Relaxed structures: Ge2SnTe4

In Ge2SnTe4, a fraction x of the Te atoms was replaced by S. Every composition used one cell of 7 atoms with 4 of these sites, and the atoms and the lattice relaxed.

Ge2SnTe4 (C2/m), relaxed in PBEsol (our DFT code):
{"group": "C2/m", "cell": {"a": 15.896, "b": 4.024, "c": 7.069, "beta": 116.13}, "sites": [["Ge", "4i", 0.2489, 0, 0.2768], ["Sn", "2a", 0, 0, 0], ["Te", "4i", 0.1285, 0, 0.4733], ["Te", "4i", 0.1315, 0.5, 0.9551]]}

Ge2SnTe4 (C2/m), relaxed in MS1 (VASP):
{"group": "C2/m", "cell": {"a": 15.984, "b": 4.046, "c": 7.14, "beta": 116.31}, "sites": [["Ge", "4i", 0.2499, 0, 0.2758], ["Sn", "2a", 0, 0, 0], ["Te", "4i", 0.1301, 0, 0.47], ["Te", "4i", 0.1312, 0.5, 0.958]]}

Ge2SnTe4 (C2/m), relaxed in HSE06 (our DFT code):
{"group": "C2/m", "cell": {"a": 15.897, "b": 4.082, "c": 7.259, "beta": 116.66}, "sites": [["Ge", "4i", 0.248, 0.5, 0.7139], ["Sn", "2a", 0, 0, 0], ["Te", "4i", 0.1285, 0, 0.4663], ["Te", "4i", 0.1298, 0.5, 0.964]]}

Ge2SnTe4 (C2/m), relaxed in rev-vdW-DF2 (CP2K):
{"group": "C2/m", "cell": {"a": 16.11, "b": 4.156, "c": 7.309, "beta": 115.91}, "sites": [["Ge", "4i", 0.2475, 0.5, 0.7133], ["Sn", "2a", 0, 0, 0], ["Te", "4i", 0.1254, 0, 0.4709], ["Te", "4i", 0.1307, 0.5, 0.9605]]}

Ge2SnTe3S (Cm), relaxed in r2SCAN (our DFT code):
{"group": "Cm", "cell": {"a": 15.42, "b": 4.022, "c": 7.279, "beta": 115.16}, "sites": [["Ge", "2a", 0.2524, 0.5, 0.7901], ["Ge", "2a", 0.2595, 0, 0.2095], ["S", "2a", 0.3537, 0.5, 0.1535], ["Sn", "2a", 0.4989, 0.5, 0.0285], ["Te", "2a", 0.1281, 0, 0.7987], ["Te", "2a", 0.1283, 0.5, 0.3059], ["Te", "2a", 0.3791, 0, 0.7138]]}

Ge2SnTe3S (Cm), relaxed in HSE06 (our DFT code):
{"group": "Cm", "cell": {"a": 15.302, "b": 4.051, "c": 7.41, "beta": 116.79}, "sites": [["Ge", "2a", 0.2486, 0.5, 0.7896], ["Ge", "2a", 0.2632, 0, 0.2036], ["S", "2a", 0.3554, 0.5, 0.1519], ["Sn", "2a", 0.4995, 0.5, 0.028], ["Te", "2a", 0.1251, 0, 0.799], ["Te", "2a", 0.1293, 0.5, 0.3015], ["Te", "2a", 0.3788, 0, 0.7264]]}

Ge2SnTe2S2 (Cm), relaxed in r2SCAN (our DFT code):
{"group": "Cm", "cell": {"a": 15.283, "b": 3.864, "c": 6.929, "beta": 114.8}, "sites": [["Ge", "2a", 0.2399, 0.5, 0.7722], ["Ge", "2a", 0.2444, 0, 0.2122], ["S", "2a", 0.1467, 0, 0.8334], ["S", "2a", 0.3818, 0, 0.7118], ["Sn", "2a", 0.4845, 0.5, 0.9452], ["Te", "2a", 0.1251, 0.5, 0.2988], ["Te", "2a", 0.3777, 0.5, 0.2264]]}

Ge2SnTe2S2 (Cm), relaxed in MS1 (VASP):
{"group": "Cm", "cell": {"a": 15.199, "b": 3.853, "c": 6.961, "beta": 116.18}, "sites": [["Ge", "2a", 0.2393, 0.5, 0.7726], ["Ge", "2a", 0.2475, 0, 0.215], ["S", "2a", 0.1441, 0, 0.8309], ["S", "2a", 0.3753, 0, 0.7096], ["Sn", "2a", 0.4852, 0.5, 0.9466], ["Te", "2a", 0.127, 0.5, 0.2972], ["Te", "2a", 0.3817, 0.5, 0.2281]]}

Ge2SnTe2S2 (Cm), relaxed in HSE06 (our DFT code):
{"group": "Cm", "cell": {"a": 15.183, "b": 3.852, "c": 6.946, "beta": 114.67}, "sites": [["Ge", "2a", 0.2418, 0.5, 0.7742], ["Ge", "2a", 0.243, 0, 0.2085], ["S", "2a", 0.1466, 0, 0.8342], ["S", "2a", 0.3816, 0, 0.7157], ["Sn", "2a", 0.4855, 0.5, 0.9469], ["Te", "2a", 0.1245, 0.5, 0.2959], ["Te", "2a", 0.3768, 0.5, 0.2245]]}

Ge2SnTe2S2 (Cm), relaxed in rev-vdW-DF2 (CP2K):
{"group": "Cm", "cell": {"a": 15.501, "b": 3.933, "c": 6.889, "beta": 116.33}, "sites": [["Ge", "2a", 0.2382, 0.5, 0.7038], ["Ge", "2a", 0.2536, 0, 0.2731], ["S", "2a", 0.1448, 0, 0.4658], ["S", "2a", 0.3657, 0, 0.037], ["Sn", "2a", 0.4846, 0.5, 0.036], ["Te", "2a", 0.1262, 0.5, 0.9537], ["Te", "2a", 0.3868, 0.5, 0.5306]]}

Ge2SnTeS3 (Cm), relaxed in r2SCAN (our DFT code) (doubtful: it relaxed to a cell whose proportions differ from the given one's by over 8%):
{"group": "Cm", "cell": {"a": 14.696, "b": 3.853, "c": 6.551, "beta": 106.95}, "sites": [["Ge", "2a", 0.245, 0, 0.2207], ["Ge", "2a", 0.2508, 0.5, 0.7739], ["S", "2a", 0.155, 0, 0.848], ["S", "2a", 0.3448, 0.5, 0.145], ["S", "2a", 0.415, 0, 0.7352], ["Sn", "2a", 0.4926, 0.5, 0.9803], ["Te", "2a", 0.0968, 0.5, 0.2969]]}

Ge2SnTeS3 (Cm), relaxed in HSE06 (our DFT code):
{"group": "Cm", "cell": {"a": 14.648, "b": 3.842, "c": 6.902, "beta": 109.99}, "sites": [["Ge", "2a", 0.2469, 0.5, 0.783], ["Ge", "2a", 0.2502, 0, 0.21], ["S", "2a", 0.1501, 0, 0.8496], ["S", "2a", 0.349, 0.5, 0.1407], ["S", "2a", 0.4079, 0, 0.7481], ["Sn", "2a", 0.4929, 0.5, 0.9828], ["Te", "2a", 0.103, 0.5, 0.2859]]}

Ge2SnS4 (C2/m), relaxed in MS1 (VASP):
{"group": "C2/m", "cell": {"a": 14.426, "b": 3.718, "c": 6.539, "beta": 114.48}, "sites": [["Ge", "4i", 0.2413, 0.5, 0.7643], ["S", "4i", 0.1059, 0.5, 0.265], ["S", "4i", 0.14, 0, 0.8262], ["Sn", "2a", 0, 0, 0]]}

Ge2SnS4 (C2/m), relaxed in HSE06 (our DFT code) (doubtful: it relaxed to a cell whose proportions differ from the given one's by over 8%):
{"group": "C2/m", "cell": {"a": 14.722, "b": 3.655, "c": 6.304, "beta": 109.71}, "sites": [["Ge", "4i", 0.2461, 0.5, 0.7583], ["S", "4i", 0.0891, 0.5, 0.2643], ["S", "4i", 0.1509, 0, 0.8433], ["Sn", "2a", 0, 0, 0]]}
